Relaxed structures: Ca2MoO4

In Ca2MoO4, every Mo atom was replaced by Cr, Zr, Sn or W. Each began in the structure of Ca2MoO4, and the atoms and the lattice relaxed within its symmetry.

Ca2ZrO4 (I4/mmm), unstable to distortion according to a learned potential, relaxed in r2SCAN (VASP):
{"group": "I4/mmm", "cell": {"a": 4.086, "c": 12.101}, "sites": [["Ca", "4e", 0, 0, 0.3526], ["O", "4c", 0, 0.5, 0], ["O", "4e", 0, 0, 0.1725], ["Zr", "2a", 0, 0, 0]]}

Ca2SnO4 (I4/mmm), unstable to distortion according to a learned potential, relaxed in r2SCAN (VASP):
{"group": "I4/mmm", "cell": {"a": 4.008, "c": 12.004}, "sites": [["Ca", "4e", 0, 0, 0.3528], ["O", "4c", 0, 0.5, 0], ["O", "4e", 0, 0, 0.1704], ["Sn", "2a", 0, 0, 0]]}

Ca2WO4 (I4/mmm), unstable to distortion according to a learned potential, relaxed in PBEsol (VASP):
{"group": "I4/mmm", "cell": {"a": 3.865, "c": 12.136}, "sites": [["Ca", "4e", 0, 0, 0.3499], ["O", "4c", 0, 0.5, 0], ["O", "4e", 0, 0, 0.1704], ["W", "2a", 0, 0, 0]]}

Ca2ZrO4 (I4/mmm), held on the lattice of Ca2MoO4, relaxed in r2SCAN (VASP):
{"group": "I4/mmm", "cell": {"a": 3.846, "c": 12.291}, "sites": [["Ca", "4e", 0, 0, 0.3492], ["O", "4c", 0, 0.5, 0], ["O", "4e", 0, 0, 0.1721], ["Zr", "2a", 0, 0, 0]]}

Ca2ZrO4 (I4/mmm), held on the lattice of Ca2MoO4, relaxed in PBEsol (VASP):
{"group": "I4/mmm", "cell": {"a": 3.836, "c": 12.16}, "sites": [["Ca", "4e", 0, 0, 0.3497], ["O", "4c", 0, 0.5, 0], ["O", "4e", 0, 0, 0.1729], ["Zr", "2a", 0, 0, 0]]}
